Tetragonal Pb2SnHg2Se5 from first principles

The starting structure is that of Pb4SnS5 (I4/mmm), with half of the Pb replaced by Hg and S replaced by Se in one ordered arrangement.

r2SCAN: meta-GGA DFT (VASP), gave the structure
PBEsol: plane-wave DFT (VASP), relaxed for itself
PET-OMat-S: machine-learned potential, relaxed for itself

Computing times, on virtual CPUs of a shared Intel Xeon server
Method | k-points | One run
r2SCAN (VASP) | 7×7×7 | 3.2 min on 8 CPUs
PBEsol (VASP) | 7×7×7 | 4.6 min on 1 CPU
TPSS (VASP) | 7×7×7 | 9.3 min on 2 CPUs
HSE12s (VASP) | 4×4×4 | 25 min on 16 CPUs
HSE06 (VASP) | 8×8×8 | 1.7 h on 16 CPUs
PET-OMat-S | n/a | under 1 s on 1 CPU
One run is the wall time to compute the 10-atom cell from scratch, at fixed geometry with those k-points, plus any analysis of its bands, orbitals and charges, which differs between methods. HSE06 (VASP) takes its exact exchange from every second k-point along each axis.

A machine-learned potential finds that this structure, once disturbed, distorts and gains at least 37 meV per atom. The density of states is a broadened average over interpolated bands, and can be 20% or more from the value at the Fermi level itself.

The crystal is tetragonal (I4mm). Its primitive cell in JSON:
{"lattice_angstrom": [[0.0, -4.2395, 0.0], [-4.2395, 0.0, 0.0], [2.1197, -2.1197, -14.8949]], "species": ["Se", "Se", "Se", "Se", "Se", "Sn", "Hg", "Hg", "Pb", "Pb"], "fractional": [[0.4964, 0.5036, 0.0072], [0.7018, 0.2982, 0.5965], [0.1005, 0.8995, 0.7989], [0.9031, 0.0969, 0.1939], [0.3021, 0.6979, 0.3958], [0.9971, 0.0029, 0.0057], [0.397, 0.603, 0.206], [0.1998, 0.8002, 0.6004], [0.8011, 0.1989, 0.3979], [0.6011, 0.3989, 0.7978]]}

Property | r2SCAN | PBEsol | PET-OMat-S
Formation energy (eV/atom) | −0.377 | −0.324 | −0.313
Volume per atom (Å³) | 26.77 | 25.77 | 27.51
Density of states at E_F (states/eV per atom) | 0.21 | 0.23 | n/a

It has no band gap in r2SCAN. It has none in HSE06 either.

At 0 K, PET-OMat-S finds a vibration that is very soft or unstable.